Hexagonal TiNi2Sb from first principles

This crystal was derived from HfNi2Sb (P63/mmc) by replacing Hf by Ti.

PBEsol: plane-wave DFT (VASP), gave the structure
SevenNet-0: machine-learned potential, relaxed for itself

Computing times, on virtual CPUs of a shared Intel Xeon server
Method | k-points | One run
PBEsol (VASP) | 10×10×4 | 1.8 min on 1 CPU
r2SCAN (VASP) | 10×10×4 | 3.8 min on 2 CPUs
SevenNet-0 | n/a | under 1 s on 1 CPU
One run is the wall time to compute the 8-atom cell from scratch, at fixed geometry with those k-points, plus any analysis of its bands, orbitals and charges, which differs between methods.

The properties listed below are for a state with no moment on Ni. The density of states is a broadened average over interpolated bands, and can be 20% or more from the value at the Fermi level itself.

data_TiNi2Sb
_symmetry_space_group_name_H-M 'P63/mmc'
_symmetry_Int_Tables_number 194
_cell_length_a 4.127
_cell_length_b 4.127
_cell_length_c 7.762
_cell_angle_alpha 90
_cell_angle_beta 90
_cell_angle_gamma 120
loop_
_atom_site_label
_atom_site_fract_x
_atom_site_fract_y
_atom_site_fract_z
Ni1 0.6667 0.3333 0.094
Sb1 0 0 0
Ti1 0.3333 0.6667 0.25

At 0 K, SevenNet-0 finds no imaginary vibration in a supercell of 32 atoms.

Property | PBEsol | SevenNet-0
Formation energy (eV/atom) | −0.470 | −0.448
Volume per atom (Å³) | 14.31 | 14.95
Bulk modulus (GPa) | n/a | 144
Density of states at E_F (states/eV per atom) | 0.73 | n/a

It has no band gap in PBEsol, and the states at the Fermi level are mainly Ni d and Ti d.